Relaxed structures: MoSTe

One point defect at a time was put into MoSTe: S vacancy (site 1 of 4); Mo vacancy (site 2 of 4); S-on-Te antisite (site 4 of 4). The perfect cell has 36 atoms. Its lattice was held, and the atoms relaxed.

MoSTe (P3m1), relaxed in PBE+D3(BJ) (GPAW):
{"group": "P3m1", "cell": {"a": 3.311, "c": 25.685}, "sites": [["Mo", "1a", 0, 0, 0.3893], ["Mo", "1a", 0, 0, 0.8664], ["Mo", "1c", "2/3", "1/3", 0.1395], ["Mo", "1c", "2/3", "1/3", 0.6164], ["S", "1a", 0, 0, 0.1971], ["S", "1a", 0, 0, 0.5576], ["S", "1a", 0, 0, 0.6752], ["S", "1c", "2/3", "1/3", 0.4466], ["Te", "1a", 0, 0, 0.065], ["Te", "1c", "2/3", "1/3", 0.3147], ["Te", "1c", "2/3", "1/3", 0.7927], ["Te", "1c", "2/3", "1/3", 0.9396]]}

A neutral S vacancy (site 1 of 4) in MoSTe (P3m1), 36-atom cell, relaxed in PBE+D3(BJ) (GPAW):
{"group": "P31m", "cell": {"a": 5.735, "c": 25.685}, "sites": [["Mo", "1a", 0, 0, 0.3893], ["Mo", "1a", 0, 0, 0.8661], ["Mo", "2b", "1/3", "2/3", 0.3894], ["Mo", "2b", "1/3", "2/3", 0.8659], ["Mo", "3c", 0, 0.3333, 0.1393], ["Mo", "3c", 0, 0.3433, 0.6166], ["S", "1a", 0, 0, 0.1969], ["S", "1a", 0, 0, 0.5627], ["S", "2b", "1/3", "2/3", 0.1969], ["S", "2b", "1/3", "2/3", 0.5564], ["S", "2b", "1/3", "2/3", 0.6756], ["S", "3c", 0, 0.3328, 0.4467], ["Te", "1a", 0, 0, 0.0648], ["Te", "2b", "1/3", "2/3", 0.0648], ["Te", "3c", 0, 0.3325, 0.7923], ["Te", "3c", 0, 0.3335, 0.3148], ["Te", "3c", 0, 0.3336, 0.9393]]}

A neutral Mo vacancy (site 2 of 4) in MoSTe (P3m1), 36-atom cell, relaxed in PBE+D3(BJ) (GPAW):
{"group": "P31m", "cell": {"a": 5.735, "c": 25.685}, "sites": [["Mo", "1a", 0, 0, 0.1386], ["Mo", "2b", "1/3", "2/3", 0.1386], ["Mo", "2b", "1/3", "2/3", 0.6206], ["Mo", "3c", 0, 0.666, 0.8602], ["Mo", "3c", 0, 0.6665, 0.3937], ["S", "1a", 0, 0, 0.4508], ["S", "2b", "1/3", "2/3", 0.4508], ["S", "3c", 0, 0.6193, 0.56], ["S", "3c", 0, 0.6429, 0.679], ["S", "3c", 0, 0.6667, 0.1963], ["Te", "1a", 0, 0, 0.3187], ["Te", "1a", 0, 0, 0.7863], ["Te", "1a", 0, 0, 0.9337], ["Te", "2b", "1/3", "2/3", 0.3187], ["Te", "2b", "1/3", "2/3", 0.7858], ["Te", "2b", "1/3", "2/3", 0.9338], ["Te", "3c", 0, 0.6667, 0.0638]]}

A neutral S-on-Te antisite (site 4 of 4) in MoSTe (P3m1), 36-atom cell, relaxed in PBE+D3(BJ) (GPAW):
{"group": "P31m", "cell": {"a": 5.735, "c": 25.685}, "sites": [["Mo", "1a", 0, 0, 0.3883], ["Mo", "1a", 0, 0, 0.867], ["Mo", "2b", "1/3", "2/3", 0.3884], ["Mo", "2b", "1/3", "2/3", 0.8677], ["Mo", "3c", 0, 0.3244, 0.1372], ["Mo", "3c", 0, 0.3333, 0.6166], ["S", "1a", 0, 0, 0.0775], ["S", "1a", 0, 0, 0.1976], ["S", "1a", 0, 0, 0.5577], ["S", "1a", 0, 0, 0.6755], ["S", "2b", "1/3", "2/3", 0.1941], ["S", "2b", "1/3", "2/3", 0.5577], ["S", "2b", "1/3", "2/3", 0.6754], ["S", "3c", 0, 0.3331, 0.4457], ["Te", "2b", "1/3", "2/3", 0.0631], ["Te", "3c", 0, 0.3311, 0.9408], ["Te", "3c", 0, 0.3339, 0.3137], ["Te", "3c", 0, 0.3341, 0.7938]]}
